Relaxed structures: FeCo2Pd

In FeCo2Pd, every Pd atom was replaced by Mn, Ni or Cu. Each began in the structure of FeCo2Pd, and the atoms and the lattice relaxed within its symmetry.

FeCo2Pd (P4/mmm), spin-polarized, relaxed in PBEsol (GPAW):
{"group": "P4/mmm", "cell": {"a": 3.619, "c": 3.633}, "sites": [["Co", "2f", 0, 0.5, 0], ["Fe", "1d", 0.5, 0.5, 0.5], ["Pd", "1b", 0, 0, 0.5]]}

FeCo2Pd (P4/mmm), spin-polarized, relaxed in LDA (VASP):
{"group": "P4/mmm", "cell": {"a": 3.572, "c": 3.568}, "sites": [["Co", "2f", 0, 0.5, 0], ["Fe", "1d", 0.5, 0.5, 0.5], ["Pd", "1b", 0, 0, 0.5]]}

FeCo2Ni (P4/mmm), spin-polarized, relaxed in PBEsol (GPAW):
{"group": "P4/mmm", "cell": {"a": 3.486, "c": 3.518}, "sites": [["Co", "2f", 0, 0.5, 0], ["Fe", "1d", 0.5, 0.5, 0.5], ["Ni", "1b", 0, 0, 0.5]]}

FeCo2Cu (P4/mmm), spin-polarized, relaxed in LDA (VASP):
{"group": "P4/mmm", "cell": {"a": 3.508, "c": 3.386}, "sites": [["Co", "2f", 0, 0.5, 0], ["Cu", "1b", 0, 0, 0.5], ["Fe", "1d", 0.5, 0.5, 0.5]]}

FeCo2Cu (P4/mmm), held on the lattice of FeCo2Pd, spin-polarized, relaxed in PBEsol (GPAW):
{"group": "P4/mmm", "cell": {"a": 3.619, "c": 3.633}, "sites": [["Co", "2f", 0, 0.5, 0], ["Cu", "1b", 0, 0, 0.5], ["Fe", "1d", 0.5, 0.5, 0.5]]}

FeCo2Cu (P4/mmm), held on the lattice of FeCo2Pd, spin-polarized, relaxed in LDA (VASP):
{"group": "P4/mmm", "cell": {"a": 3.572, "c": 3.568}, "sites": [["Co", "2f", 0, 0.5, 0], ["Cu", "1b", 0, 0, 0.5], ["Fe", "1d", 0.5, 0.5, 0.5]]}
